Trigonal Bi4As2S3 from first principles

The starting structure is a calculated one from the Alexandria database (agm005693520).

The geometry is from r2SCAN+D3(BJ) (our DFT code, 500 eV cutoff) under symmetry constraints. Values from the hybrid HSE06+D3 (VASP) and rVV10 (our DFT code) follow a separate relaxation.

Computing times, on virtual CPUs of a shared Intel Xeon server
Method | k-points | One run
r2SCAN+D3(BJ) (our DFT code) | 7×7×2 | 71 s on 1 CPU
r2SCAN+D3(BJ) (GPAW) | 7×7×2 | not given
rVV10 (our DFT code) | 7×7×2 | 38 s on 1 CPU
MS2 (GPAW) | 7×7×2 | not given
mTASK (VASP) | 7×7×2 | not given
HSE06+D3 (VASP) | 4×4×1 | not given
HISS (our DFT code) | 4×4×1 | 84 s on 1 CPU
One run is the wall time to compute the 9-atom cell from scratch, at fixed geometry with those k-points, plus any analysis of its bands, orbitals and charges, which differs between methods. Semilocal runs correct the energies, forces and stresses of HSE06+D3 (VASP) for a coarse k-mesh, and a single run's time leaves them out.

Spin-orbit coupling is left out of the properties listed below, though the crystal holds Bi. The formation energy's elemental references include the S8 molecule. HSE06+D3 (VASP): In tests on layered crystals, this functional mostly had a layer's own lattice within 1%, but put the layers 2 to 3% too far apart. The HSE06+D3 k-mesh is coarse, which can put its gap about 0.05 eV off.

The crystal is trigonal (P-3m1). Its primitive cell in POSCAR format:
Bi4As2S3
1.0
4.1036 0 0
-2.0518 3.5538 0
0 0 16.23
S As Bi
3 2 4
Direct
0 0 0
0.3333 0.6667 0.4175
0.6667 0.3333 0.5825
0.3333 0.6667 0.7889
0.6667 0.3333 0.2111
0 0 0.3336
0 0 0.6664
0.3333 0.6667 0.1125
0.6667 0.3333 0.8875

Band gap (eV): r2SCAN+D3(BJ) gives 0.80, HSE06+D3 gives 0.92, rVV10 gives 0.41
Formation energy (eV/atom): r2SCAN+D3(BJ) gives −0.250, rVV10 gives −0.240
Volume per atom (Å³): r2SCAN+D3(BJ) gives 26.30, HSE06+D3 gives 26.33, rVV10 gives 27.51
Bulk modulus (GPa): rVV10 gives 45
Harmonic-mean electron mass (m_e): r2SCAN+D3(BJ) gives 0.128, rVV10 gives 0.086

In r2SCAN+D3(BJ) the gap is indirect; the valence edge is mainly As p and S p; the conduction edge is mainly Bi p. mTASK in the program VASP disagrees on the band gap, giving 1.32 eV.

At 0 K, rVV10 finds it unstable, with imaginary vibration at the zone centre (down to 31i cm⁻¹).